NbMoAs2 (C2)

This crystal was modelled from NbAs (I41md) by making a 3 + 3 superlattice of Nb and Mo (110) planes.

How was it computed?
We optimised the atoms and lattice with plane-wave r2SCAN in our DFT code, keeping the symmetry. For comparison we relaxed it with PBEsol (our DFT code) and the machine-learned potential PET-MAD-S 1.6.

Computing times, on virtual CPUs of a shared AMD EPYC server
Method | k-points | One run
r2SCAN (our DFT code) | 8×8×8 | 4.3 min on 2 CPUs
PBEsol (our DFT code) | 8×8×8 | 3.4 min on 2 CPUs
mBEEF (VASP) | 8×8×8 | not given
PET-MAD-S 1.6 | n/a | under 1 s on 1 CPU
One run is the wall time to compute the 12-atom cell from scratch, at fixed geometry with those k-points, plus any analysis of its bands, orbitals and charges, which differs between methods.

The density of states is a broadened average over interpolated bands, and can be 20% or more from the value at the Fermi level itself.

Where are the atoms?
The crystal is monoclinic (C2). Its primitive cell in fractional coordinates:
a, b, c = 4.828, 6.268, 7.619 Å; α, β, γ = 83.1°, 108.18°, 112.65°
As 0.5847 0.1627 0.0045
As 0.9155 0.1644 0.6667
As 0.2447 0.1627 0.3288
As 0.6663 0.666 0.1667
As 0.0009 0.6667 0.8388
As 0.3325 0.6667 0.4946
Mo 0.9998 0.0028 0.0004
Mo 0.6698 0.0028 0.3329
Mo 0.0833 0.4999 0.1667
Nb 0.3361 0.0056 0.6667
Nb 0.4215 0.5038 0.8343
Nb 0.749 0.5038 0.499

What does the calculation predict?
Property | r2SCAN | PBEsol | PET-MAD-S 1.6
Formation energy (eV/atom) | −0.513 | −0.502 | −0.513
Volume per atom (Å³) | 16.84 | 16.46 | 16.87
Bulk modulus (GPa) | 183 | 190 | 161
Density of states within 0.4 eV of E_F (states/eV per atom) | 0.49 | 0.51 | n/a
Shear modulus (GPa) | 102 | 101 | 93
Debye temperature from elasticity (K) | 452 | 448 | 430

It has no band gap in r2SCAN, and the states at the Fermi level are mainly Mo d and Nb d.

What is known of its stability?
At 0 K, PBEsol finds no imaginary vibration at the zone centre.